Relaxed structures: CaTiO3

In CaTiO3, a fraction x of the Ca atoms was replaced by Ba. Every composition used one cell of 10 atoms with 2 of these sites, and the atoms and the lattice relaxed.

CaTiO3 (R-3), relaxed in LDA+U (SIESTA):
{"group": "R-3", "cell": {"a": 5.266, "c": 14.804}, "sites": [["Ca", "6c", 0, 0, 0.1356], ["O", "18f", 0.0143, 0.6157, 0.9245], ["Ti", "6c", 0, 0, 0.3468]]}

BaCaTi2O6 (R3), relaxed in PBEsol (our DFT code):
{"group": "R3", "cell": {"a": 5.337, "c": 15.668}, "sites": [["Ba", "3a", 0, 0, 0.8801], ["Ca", "3a", 0, 0, 0.1375], ["O", "9b", 0.0086, 0.543, 0.9239], ["O", "9b", 0.048, 0.3389, 0.403], ["Ti", "3a", 0, 0, 0.347], ["Ti", "3a", 0, 0, 0.6545]]}

BaCaTi2O6 (R3), relaxed in LDA+U (SIESTA):
{"group": "R3", "cell": {"a": 5.345, "c": 15.58}, "sites": [["Ba", "3a", 0, 0, 0.8808], ["Ca", "3a", 0, 0, 0.1376], ["O", "9b", 0.0106, 0.5471, 0.9237], ["O", "9b", 0.0448, 0.343, 0.4029], ["Ti", "3a", 0, 0, 0.3439], ["Ti", "3a", 0, 0, 0.658]]}
